Crystal record: Zr5Sb (Cmmm)

This crystal was built from Ti5Sb (Cmmm) by replacing Ti by Zr.

We optimised the atoms and lattice with plane-wave r2SCAN in VASP, keeping the symmetry. We then ran the hybrid HSE06 (VASP) on the result. For comparison we relaxed it with PBEsol (VASP) and the machine-learned potential MACE-MPA-0.

Computing times, on virtual CPUs of a shared Intel Xeon server
Method | k-points | One run
r2SCAN (VASP) | 11×11×10 | not given
r2SCAN (GPAW) | 11×11×10 | 12 min on 8 CPUs
PBEsol (VASP) | 11×11×10 | not given
MS2 (VASP) | 11×11×10 | not given
mBEEF (VASP) | 11×11×10 | not given
HSE06 (VASP) | 10×10×8 | not given
MACE-MPA-0 | n/a | under 1 s on 1 CPU
One run is the wall time to compute the 6-atom cell from scratch, at fixed geometry with those k-points, plus any analysis of its bands, orbitals and charges, which differs between methods. HSE06 (VASP) takes its exact exchange from every second k-point along each axis.

HSE06 tends to make a metal's bands too wide and its moments too large, so a GGA is often nearer to measurement. The density of states is a broadened average over interpolated bands, and can be 20% or more from the value at the Fermi level itself.

data_Zr5Sb
_symmetry_space_group_name_H-M 'Cmmm'
_symmetry_Int_Tables_number 65
_cell_length_a 4.391
_cell_length_b 14.304
_cell_length_c 4.331
_cell_angle_alpha 90
_cell_angle_beta 90
_cell_angle_gamma 90
loop_
_atom_site_label
_atom_site_fract_x
_atom_site_fract_y
_atom_site_fract_z
Zr1 0 0 0
Zr2 0 0.3318 0
Zr3 0 0.1675 0.5
Sb1 0 0.5 0.5

Property | Method and value
Formation energy (eV/atom) | r2SCAN gives −0.303, PBEsol gives −0.302, MACE-MPA-0 gives −0.268
Volume per atom (Å³) | r2SCAN gives 22.67, PBEsol gives 21.79, MACE-MPA-0 gives 22.50
Bulk modulus (GPa) | MACE-MPA-0 gives 80
Density of states at E_F (states/eV per atom) | r2SCAN gives 1.03, HSE06 gives 0.82, PBEsol gives 1.12

It has no band gap in r2SCAN, and the states at the Fermi level are mainly Zr d. It has none in HSE06 either.

At 0 K, MACE-MPA-0 finds no imaginary vibration in a supercell of 12 atoms.